HfTiCSi (Pm)

The starting structure is that of TiSi (Pnma), with 1/2 of the Ti replaced by Hf and 1/2 of the Si replaced by C in one ordered arrangement.

How was it computed?
The geometry is from r2SCAN (VASP, 520 eV cutoff) under symmetry constraints. Values from the machine-learned potential PET-OMAD-S follow a separate relaxation.

Computing times, on virtual CPUs of a shared AMD EPYC server
Method | k-points | One run
r2SCAN (VASP) | 8×12×6 | not given
r2SCAN (GPAW) | 8×12×6 | 8.4 min on 8 CPUs
r2SCAN-L (VASP) | 8×12×6 | not given
PET-OMAD-S | n/a | under 1 s on 1 CPU
One run is the wall time to compute the 8-atom cell from scratch, at fixed geometry with those k-points, plus any analysis of its bands, orbitals and charges, which differs between methods.

The formation energy's elemental references include diamond-cubic C. The density of states is a broadened average over interpolated bands, and can be 20% or more from the value at the Fermi level itself.

Where are the atoms?
The crystal is monoclinic (Pm). Its primitive cell in fractional coordinates:
a, b, c = 4.83, 3.243, 7.281 Å; α, β, γ = 90°, 98.54°, 90°
C 0.7749 0.5 0.6173
C 0.2297 0 0.4018
Si 0.3431 0 0.9132
Si 0.6519 0.5 0.0635
Ti 0.2707 0.5 0.6012
Ti 0.8279 0 0.8109
Hf 0.7292 0 0.4042
Hf 0.1727 0.5 0.1879

What does the calculation predict?
Property | Method and value
Formation energy (eV/atom) | r2SCAN gives −0.810, PET-OMAD-S gives −0.794
Volume per atom (Å³) | r2SCAN gives 14.10, PET-OMAD-S gives 13.83
Bulk modulus (GPa) | PET-OMAD-S gives 162
Density of states at E_F (states/eV per atom) | r2SCAN gives 0.35

It has no band gap in r2SCAN, and the states at the Fermi level are mainly Ti d and Hf d.

What is known of its stability?
At 0 K, PET-OMAD-S finds no imaginary vibration in a supercell of 64 atoms.